Relaxed structures: Ba3Ca3As2P4

The amount of Lu in Ba3Ca3As2P4 was varied, by putting it in place of one Ba atom in cells of 36 and 24 atoms. In each cell the atoms and the lattice relaxed.

Ba3Ca3As2P4 (P-62m), relaxed in r2SCAN+SOC:
{"group": "P-62m", "cell": {"a": 8.072, "c": 6.299}, "sites": [["As", "2e", 0, 0, 0.2059], ["Ba", "3f", 0, 0.6309, 0], ["Ca", "3g", 0, 0.3171, 0.5], ["P", "4h", "1/3", "2/3", 0.3219]]}

Lu substituting for Ba in Ba3Ca3As2P4 (P-62m), 11.1% Lu, relaxed in r2SCAN:
36
Lattice="4.0308 6.949 6.1846 -8.0529 0 6.1789 4.0308 -6.949 6.1846" pbc="T T T"
As 0.185 0 1.38
Ca 1.295 -2.236 3.013
Ca 1.295 2.236 3.013
Ca -2.55 0 3.143
As 0.047 0 4.514
Lu -5.255 0 6.149
Ba 2.616 -4.454 6.178
Ba -1.359 -2.4 6.226
Ba 2.825 0 6.173
Ba -1.359 2.4 6.226
Ba 2.616 4.454 6.178
P -4.122 -2.172 7.919
As 0.063 0 7.937
P -4.122 2.172 7.919
P 4.018 -2.301 8.174
P 4.018 2.301 8.174
P -0.001 -4.682 8.31
P -0.001 4.682 8.31
Ca -2.644 0 9.177
Ca -2.739 -4.7 9.272
Ca 5.484 0 9.319
Ca -2.739 4.7 9.272
Ca 1.326 -2.321 9.363
Ca 1.326 2.321 9.363
P -4.053 -2.293 10.208
P -4.053 2.293 10.208
P 4.054 -2.325 10.428
P 4.054 2.325 10.428
P -0.073 -4.805 10.599
P -0.073 4.805 10.599
As -0.006 0 10.691
Ba -1.476 -2.421 12.33
Ba -1.476 2.421 12.33
Ba 2.822 0 12.4
As -0.003 0 13.999
As 0.202 0 17.121

Lu substituting for Ba in Ba3Ca3As2P4 (P-62m), 11.1% Lu, relaxed in PBEsol:
36
Lattice="3.9823 6.8714 6.0761 -7.9586 0 6.0721 3.9823 -6.8714 6.0761" pbc="T T T"
As 0.158 0 1.356
Ca 1.264 -2.19 2.986
Ca 1.264 2.19 2.986
Ca -2.491 0 3.123
As 0.053 0 4.602
Ba 2.576 -4.387 6.079
Ba -1.369 -2.434 6.128
Lu -5.184 0 6.055
Ba 2.87 0 6.055
Ba -1.369 2.434 6.128
Ba 2.576 4.387 6.079
As 0.076 0 7.631
P -4.098 -2.132 7.745
P -4.098 2.132 7.745
P 3.977 -2.274 8.025
P 3.977 2.274 8.025
P 0.008 -4.626 8.168
P 0.008 4.626 8.168
Ca -2.569 0 8.992
Ca -2.72 -4.681 9.089
Ca 5.452 0 9.145
Ca -2.72 4.681 9.089
Ca 1.292 -2.252 9.196
Ca 1.292 2.252 9.196
P -3.991 -2.276 10.018
P -3.991 2.276 10.018
P 4.004 -2.297 10.263
P 4.004 2.297 10.263
P -0.077 -4.761 10.443
P -0.077 4.761 10.443
As -0.007 0 10.639
Ba -1.502 -2.435 12.097
Ba -1.502 2.435 12.097
Ba 2.845 0 12.184
As -0.012 0 13.6
As 0.18 0 16.846

Lu substituting for Ba in Ba3Ca3As2P4 (P-62m), 11.1% Lu, relaxed in r2SCAN+SOC:
36
Lattice="4.0301 6.9476 6.1846 -8.0517 0 6.1791 4.0301 -6.9476 6.1846" pbc="T T T"
As 0.186 0 1.379
Ca 1.294 -2.235 3.013
Ca 1.294 2.235 3.013
Ca -2.549 0 3.144
As 0.048 0 4.518
Lu -5.254 0 6.149
Ba 2.616 -4.453 6.178
Ba -1.359 -2.401 6.226
Ba 2.826 0 6.173
Ba -1.359 2.401 6.226
Ba 2.616 4.453 6.178
P -4.122 -2.171 7.919
As 0.064 0 7.934
P -4.122 2.171 7.919
P 4.018 -2.301 8.175
P 4.018 2.301 8.175
P -0.001 -4.682 8.311
P -0.001 4.682 8.311
Ca -2.644 0 9.177
Ca -2.739 -4.7 9.272
Ca 5.484 0 9.319
Ca -2.739 4.7 9.272
Ca 1.326 -2.32 9.363
Ca 1.326 2.32 9.363
P -4.053 -2.293 10.208
P -4.053 2.293 10.208
P 4.053 -2.324 10.428
P 4.053 2.324 10.428
P -0.074 -4.805 10.6
P -0.074 4.805 10.6
As -0.007 0 10.692
Ba -1.477 -2.421 12.329
Ba -1.477 2.421 12.329
Ba 2.822 0 12.4
As -0.004 0 13.995
As 0.203 0 17.122

Lu substituting for Ba in Ba3Ca3As2P4 (P-62m), 11.1% Lu, relaxed in HSE06:
36
Lattice="4.0328 6.9542 6.1665 -8.0562 0 6.1603 4.0328 -6.9542 6.1665" pbc="T T T"
As 0.18 0 1.391
Ca 1.304 -2.253 3.001
Ca 1.304 2.253 3.001
Ca -2.572 0 3.129
As 0.043 0 4.458
Lu -5.26 0 6.131
Ba 2.624 -4.469 6.158
Ba -1.352 -2.384 6.201
Ba 2.805 0 6.152
Ba -1.352 2.384 6.201
Ba 2.624 4.469 6.158
P -4.115 -2.183 7.896
As 0.06 0 7.942
P -4.115 2.183 7.896
P 4.019 -2.303 8.142
P 4.019 2.303 8.142
P -0.003 -4.684 8.276
P -0.003 4.684 8.276
Ca -2.661 0 9.154
Ca -2.73 -4.686 9.251
Ca 1.336 -2.336 9.332
Ca 5.463 0 9.292
Ca 1.336 2.336 9.332
Ca -2.73 4.686 9.251
P -4.055 -2.292 10.19
P -4.055 2.292 10.19
P 4.054 -2.326 10.402
P 4.054 2.326 10.402
P -0.069 -4.796 10.569
As -0.003 0 10.627
P -0.069 4.796 10.569
Ba -1.46 -2.405 12.3
Ba -1.46 2.405 12.3
Ba 2.805 0 12.367
As -0.003 0 14.005
As 0.197 0 17.055

Lu substituting for Ba in Ba3Ca3As2P4 (P-62m), 16.7% Lu, relaxed in r2SCAN:
{"group": "Amm2", "cell": {"a": 12.325, "b": 13.796, "c": 8.004}, "sites": [["As", "4c", 0.1164, 0, 0.0263], ["As", "4c", 0.3726, 0, 0.0012], ["Ba", "2b", 0.5, 0, 0.3535], ["Ba", "4d", 0, 0.1757, 0.8244], ["Ba", "4e", 0.5, 0.1777, 0.8197], ["Ca", "4c", 0.2432, 0, 0.6867], ["Ca", "8f", 0.2447, 0.1619, 0.1582], ["Lu", "2a", 0, 0, 0.3454], ["P", "8f", 0.1443, 0.1549, 0.4904], ["P", "8f", 0.3289, 0.1637, 0.4974]]}

Lu substituting for Ba in Ba3Ca3As2P4 (P-62m), 16.7% Lu, relaxed in PBEsol:
{"group": "Amm2", "cell": {"a": 12.117, "b": 13.653, "c": 7.92}, "sites": [["As", "4c", 0.1171, 0, 0.0254], ["As", "4c", 0.3753, 0, 0.0013], ["Ba", "2b", 0.5, 0, 0.3556], ["Ba", "4d", 0, 0.1754, 0.8246], ["Ba", "4e", 0.5, 0.1789, 0.8187], ["Ca", "4c", 0.2431, 0, 0.6869], ["Ca", "8f", 0.2446, 0.162, 0.1583], ["Lu", "2a", 0, 0, 0.3464], ["P", "8f", 0.1422, 0.1544, 0.4898], ["P", "8f", 0.3296, 0.1639, 0.4979]]}

Lu substituting for Ba in Ba3Ca3As2P4 (P-62m), 16.7% Lu, relaxed in r2SCAN+SOC:
{"group": "Amm2", "cell": {"a": 12.328, "b": 13.793, "c": 8.003}, "sites": [["As", "4c", 0.1162, 0, 0.0264], ["As", "4c", 0.3725, 0, 0.0013], ["Ba", "2b", 0.5, 0, 0.3536], ["Ba", "4d", 0, 0.1757, 0.8243], ["Ba", "4e", 0.5, 0.1777, 0.8198], ["Ca", "4c", 0.2432, 0, 0.6866], ["Ca", "8f", 0.2447, 0.1619, 0.1583], ["Lu", "2a", 0, 0, 0.3455], ["P", "8f", 0.1443, 0.1548, 0.4902], ["P", "8f", 0.3289, 0.1637, 0.4975]]}
